Crystal record: SnGeS3 (R-3)

This crystal was built from SnGeO3 (R-3) by replacing O by S.

How was it computed?
Our DFT code relaxed the cell in rVV10, with our DFT code's soft PAW datasets, plane waves to 420 eV, Gaussian smearing of 0.1 eV. That geometry also served for G0W0@r2SCAN (VASP). A copy was also relaxed with r2SCAN+rVV10 (our DFT code).

Computing times, on virtual CPUs of a shared AMD EPYC server
Method | k-points | One run
rVV10 (our DFT code) | 5×5×5 | 33 s on 1 CPU
r2SCAN+rVV10 (our DFT code) | 5×5×5 | 30 s on 1 CPU
TASK (VASP) | 5×5×5 | not given
M05-2X (VASP) | 3×3×3 | not given
HSE06 (our DFT code) | 3×3×3 | 55 s on 1 CPU
G0W0@r2SCAN (VASP) | 3×3×3 | not given
evGW@r2SCAN (VASP) | 2×2×2 | not given
One run is the wall time to compute the 10-atom cell from scratch, at fixed geometry with those k-points, plus any analysis of its bands, orbitals and charges, which differs between methods.

The cell's proportions changed by 35% as it relaxed. The G0W0@r2SCAN k-mesh misses a band edge, which was reached by a step of 0.36 eV along the rVV10 bands. The formation energy's elemental references include the S8 molecule. The geometry comes from the rVV10 functional, which tends to make lattice constants too large, by up to about 3%.

Where are the atoms?
The crystal is trigonal, R-3 (No. 148, hexagonal axes), with a = 6.405 Å, c = 20.074 Å. Its sites are S 18f (0.0040, 0.3825, 0.0718); Ge 6c (0, 0, 0.3310); Sn 6c (0, 0, 0.1305).

What is known of its stability?
At 0 K, rVV10 finds no imaginary vibration at the zone centre.

What does the calculation predict?
Property | Method and value
Band gap (eV) | rVV10 gives 0.17, G0W0@r2SCAN gives 0.83, r2SCAN+rVV10 gives 0.72
Formation energy (eV/atom) | rVV10 gives −0.334, r2SCAN+rVV10 gives −0.329
Volume per atom (Å³) | rVV10 gives 23.77, r2SCAN+rVV10 gives 23.67
Bulk modulus (GPa) | rVV10 gives 36, r2SCAN+rVV10 gives 31

evGW@r2SCAN tends to overestimate gaps. The self-consistent evGW@r2SCAN in the program VASP gives a band gap of 1.01 eV. M05-2X typically makes a semiconductor's gap 2.1 eV too wide. The hybrid M05-2X in the program VASP disagrees on the band gap, giving 2.63 eV. Local-orbital LDA in the program CP2K disagrees on the volume per atom, giving 21.05 Å³.